Crystal record: NaCu4P3 (R-3m)

NaCu4P3 was modelled from KZn4P3 (R-3m) by replacing Zn by Cu, then replacing K by Na.

How was it computed?
The DFT code relaxed the cell in r2SCAN, with the DFT code's soft PAW datasets, plane waves to 500 eV, Gaussian smearing of 0.1 eV. A copy was also relaxed with the hybrid HSE06 and PBEsol.

Computing times, on virtual CPUs of a shared AMD EPYC server
Method | k-points | One run
r2SCAN | 10×10×10 | 76 s on 1 CPU
PBEsol | 10×10×10 | 57 s on 1 CPU
r2SCAN+D3(BJ)-ATM | 10×10×10 | 46 s on 1 CPU
HSE03 | 8×8×8 | 49 s on 8 CPUs
HSE06 | 8×8×8 | 56 s on 8 CPUs
PBEsol+DMFT (w2dynamics) | 10×10×10 | not given
One run is the wall time to compute the 8-atom cell from scratch, at fixed geometry with those k-points, plus any analysis of its bands, orbitals and charges, which differs between methods. DMFT's k-points and times are for primitive cells, which can have fewer atoms, and one run covers its bands and all the iterations of its loop.

The formation energy's elemental references include orthorhombic P. HSE06 tends to make a metal's bands too wide and its moments too large, so a GGA is often nearer to measurement. The density of states is a broadened average over interpolated bands, and can be 20% or more from the value at the Fermi level itself.

What does the calculation predict?
Formation energy (eV/atom): r2SCAN gives −0.166, HSE06 gives −0.062, PBEsol gives −0.125
Volume per atom (Å³): r2SCAN gives 15.92, HSE06 gives 16.24, PBEsol gives 15.64
Bulk modulus (GPa): PBEsol gives 72
Density of states at E_F (states/eV per atom): r2SCAN gives 0.43, HSE06 gives 0.34, PBEsol gives 0.43
Shear modulus (GPa): PBEsol gives 29
Debye temperature from elasticity (K): PBEsol gives 323

It has no band gap in r2SCAN, and the states at the Fermi level are mainly P p and Cu d. It has none in HSE03 or HSE06 either. Dynamical mean-field theory (PBEsol+DMFT in w2dynamics; U = 9.4 eV and J = 0.98 eV on Cu d; a static U of 2 eV on P p) describes the paramagnet at 600 K. Such results depend on U and J, and some true Mott insulators stay metals. The paramagnet is a Fermi liquid. It has a mass enhancement of 1.0 and no large unscreened d moment.

What is known of its stability?
At 0 K, r2SCAN finds no imaginary vibration at the zone centre.

Where are the atoms?
data_NaCu4P3
_symmetry_space_group_name_H-M 'R-3m'
_symmetry_Int_Tables_number 166
_cell_length_a 3.818
_cell_length_b 3.818
_cell_length_c 30.254
_cell_angle_alpha 90
_cell_angle_beta 90
_cell_angle_gamma 120
loop_
_atom_site_label
_atom_site_fract_x
_atom_site_fract_y
_atom_site_fract_z
P1 0 0 0.5
P2 0 0 0.2677
Na1 0 0 0
Cu1 0 0 0.1934
Cu2 0 0 0.4186